Computed properties of Fe2CoPt2Ni (P4mm)

The starting structure is that of FePt (P4/mmm), with 1/3 of the Fe replaced by Co and 1/3 of the Pt replaced by Ni in one ordered arrangement.

Method
r2SCAN: meta-GGA DFT (our DFT code), gave the structure
HSE06: hybrid DFT (our DFT code), at the r2SCAN geometry
PBEsol: plane-wave DFT (our DFT code), relaxed for itself

Computing times, on virtual CPUs of a shared AMD EPYC server
Method | k-points | One run
r2SCAN (our DFT code) | 15×15×4 | 2.2 min on 2 CPUs
r2SCAN (VASP) | 15×15×4 | not given
PBEsol (our DFT code) | 15×15×4 | 2 min on 1 CPU
r2SCAN (our DFT code, second run) | 15×15×4 | 4.5 min on 2 CPUs
mTASK (VASP) | 15×15×4 | not given
HSE06 (our DFT code) | 14×14×4 | 2.1 min on 16 CPUs
PBEsol+DMFT (w2dynamics) | 14×14×4 | not given
One run is the wall time to compute the 6-atom cell from scratch, at fixed geometry with those k-points, plus any analysis of its bands, orbitals and charges, which differs between methods. DMFT's k-points and times are for primitive cells, which can have fewer atoms, and one run covers its bands and all the iterations of its loop.

r2SCAN tends to overstate a metal's moments. HSE06 tends to make a metal's bands too wide and its moments too large, so a GGA is often nearer to measurement. The density of states is a broadened average over interpolated bands, and can be 20% or more from the value at the Fermi level itself. Bulk Fe2CoPt2Ni was computed with parallel spins. At its relaxed geometry under PBEsol, the lower of two antiparallel starts ends within 15 meV per magnetic atom, so the true order is left open.

Structure
The crystal is tetragonal (P4mm). Its primitive cell in JSON:
{"lattice_angstrom": [[2.6784, 0.0, 0.0], [0.0, 2.6784, 0.0], [0.0, 0.0, 10.8167]], "species": ["Fe", "Fe", "Co", "Ni", "Pt", "Pt"], "fractional": [[0.0, 0.0, 0.9983], [0.0, 0.0, 0.3495], [0.0, 0.0, 0.6514], [0.5, 0.5, 0.5038], [0.5, 0.5, 0.1744], [0.5, 0.5, 0.8226]]}

Stability
At 0 K, PBEsol finds no imaginary vibration at the zone centre.

Properties
Property | r2SCAN | HSE06 | PBEsol
Formation energy (eV/atom) | −0.178 | n/a | −0.081
Spin moment per atom (μB) | 1.62 | 1.71 | 1.47
Volume per atom (Å³) | 12.93 | n/a | 12.49
Bulk modulus (GPa) | n/a | n/a | 230
Density of states at E_F (states/eV per atom) | 0.83 | 0.36 | 1.01

It has no band gap in r2SCAN. It has none in HSE06 either. The machine-learned potential PET-OMat-S disagrees on the bulk modulus, giving 90 GPa. Dynamical mean-field theory (PBEsol+DMFT in w2dynamics; U = 7.3 eV and J = 0.88 eV on Co d; U = 6.6 eV and J = 0.82 eV on Fe d; U = 8.5 eV and J = 0.93 eV on Ni d) describes the paramagnet at 600 K. Such results depend on U and J. The paramagnet is a bad metal, in which d electrons of Fe scatter too strongly to form quasiparticles, so it has no mass enhancement. It has unscreened d moments of up to 2.6 μB.